Computed properties of LuTi2Al3Ga (Fmm2)

LuTi2Al3Ga was modelled from LuTi2Ga4 (I4/mmm) by replacing 75% of the Ga by Al in an ordered pattern.

Method
r2SCAN: meta-GGA DFT (our DFT code), gave the structure
HSE06: hybrid DFT (our DFT code), relaxed for itself
PBEsol: plane-wave DFT (our DFT code), relaxed for itself

Computing times, on virtual CPUs of a shared AMD EPYC server
Method | k-points | One run
r2SCAN (our DFT code) | 9×9×9 | 1.6 min on 1 CPU
PBEsol (our DFT code) | 9×9×9 | 69 s on 1 CPU
OFR2 (VASP) | 9×9×9 | not given
r2SCAN+SOC (our DFT code) | 9×9×9 | 2 min on 2 CPUs
HSE06 (our DFT code) | 7×7×7 | 62 s on 6 CPUs
PBEsol+DMFT (w2dynamics) | 8×8×8 | not given
One run is the wall time to compute the 7-atom cell from scratch, at fixed geometry with those k-points, plus any analysis of its bands, orbitals and charges, which differs between methods. DMFT's k-points and times are for primitive cells, which can have fewer atoms, and one run covers its bands and all the iterations of its loop.

HSE06 tends to make a metal's bands too wide and its moments too large, so a GGA is often nearer to measurement. The density of states is a broadened average over interpolated bands, and can be 20% or more from the value at the Fermi level itself.

Structure
The crystal is orthorhombic (Fmm2). Its primitive cell in extended XYZ format, in Å:
7
Lattice="2.7021 -3.3919 3.3919 2.7021 3.3919 -3.3919 -2.7021 3.3659 3.3659" pbc="T T T"
Ti 1.351 -0.01 3.376
Ti 1.351 3.382 -0.016
Al 0 2.063 2.055
Al 2.702 1.31 1.303
Al 2.702 -1.343 1.343
Ga 2.702 1.341 -1.341
Lu 2.702 3.381 -3.381

Stability
At 0 K, r2SCAN finds no imaginary vibration at the zone centre. Its r2SCAN energy of mixing from LuTi2Ga4 and LuTi2Al4 in the I4/mmm structure is −3 meV/atom.

Properties
Property | Method and value
Formation energy (eV/atom) | r2SCAN gives −0.496, HSE06 gives −0.490, PBEsol gives −0.457
Volume per atom (Å³) | r2SCAN gives 17.63, HSE06 gives 17.73, PBEsol gives 17.34
Bulk modulus (GPa) | PBEsol gives 104
Density of states within 0.4 eV of E_F (states/eV per atom) | r2SCAN gives 0.80, HSE06 gives 0.61, PBEsol gives 0.88
Shear modulus (GPa) | PBEsol gives 69
Debye temperature from elasticity (K) | PBEsol gives 440

It has no band gap in r2SCAN, and the states at the Fermi level are mainly Ti d. It has none in HSE06 either. Dynamical mean-field theory (PBEsol+DMFT in w2dynamics; U = 3.7 eV and J = 0.57 eV on Ti d; no 4f states) describes the paramagnet at 600 K. Such results depend on U and J. The paramagnet is a Fermi liquid. It has a mass enhancement of 1.2 and no large unscreened d moment.